Relaxed structures: FeGe2

Hydrostatic pressure was applied to FeGe2. The atoms and the lattice relaxed at each pressure.

FeGe2 (I4/mcm), at 3 GPa, spin-polarized, relaxed in r2SCAN:
{"group": "I4/mcm", "cell": {"a": 5.86, "c": 4.869}, "sites": [["Fe", "4a", 0, 0, 0.25], ["Ge", "8h", 0.1548, 0.3452, 0]]}

FeGe2 (I4/mcm), at 3 GPa, spin-polarized, relaxed in PBEsol:
{"group": "I4/mcm", "cell": {"a": 5.768, "c": 4.852}, "sites": [["Fe", "4a", 0, 0, 0.25], ["Ge", "8h", 0.1567, 0.3433, 0.5]]}

FeGe2 (I4/mcm), at 3 GPa, spin-polarized, relaxed in HSE06 (doubtful):
{"group": "I4/mcm", "cell": {"a": 5.945, "c": 4.936}, "sites": [["Fe", "4a", 0, 0, 0.25], ["Ge", "8h", 0.1545, 0.3455, 0]]}

FeGe2 (I4/mcm), at 6 GPa, spin-polarized, relaxed in r2SCAN:
{"group": "I4/mcm", "cell": {"a": 5.814, "c": 4.838}, "sites": [["Fe", "4a", 0, 0, 0.25], ["Ge", "8h", 0.1549, 0.3451, 0]]}

FeGe2 (I4/mcm), at 6 GPa, spin-polarized, relaxed in PBEsol:
{"group": "I4/mcm", "cell": {"a": 5.732, "c": 4.827}, "sites": [["Fe", "4a", 0, 0, 0.25], ["Ge", "8h", 0.1566, 0.3434, 0]]}

FeGe2 (I4/mcm), at 6 GPa, spin-polarized, relaxed in HSE06 (doubtful):
{"group": "I4/mcm", "cell": {"a": 5.898, "c": 4.894}, "sites": [["Fe", "4a", 0, 0, 0.25], ["Ge", "8h", 0.1545, 0.3455, 0.5]]}

FeGe2 (I4/mcm), at 9 GPa, spin-polarized, relaxed in r2SCAN:
{"group": "I4/mcm", "cell": {"a": 5.777, "c": 4.807}, "sites": [["Fe", "4a", 0, 0, 0.25], ["Ge", "8h", 0.1549, 0.3451, 0.5]]}

FeGe2 (I4/mcm), at 9 GPa, spin-polarized, relaxed in PBEsol:
{"group": "I4/mcm", "cell": {"a": 5.7, "c": 4.804}, "sites": [["Fe", "4a", 0, 0, 0.25], ["Ge", "8h", 0.1566, 0.3434, 0]]}

FeGe2 (I4/mcm), at 9 GPa, spin-polarized, relaxed in HSE06 (doubtful):
{"group": "I4/mcm", "cell": {"a": 5.856, "c": 4.857}, "sites": [["Fe", "4a", 0, 0, 0.25], ["Ge", "8h", 0.1545, 0.3455, 0.5]]}
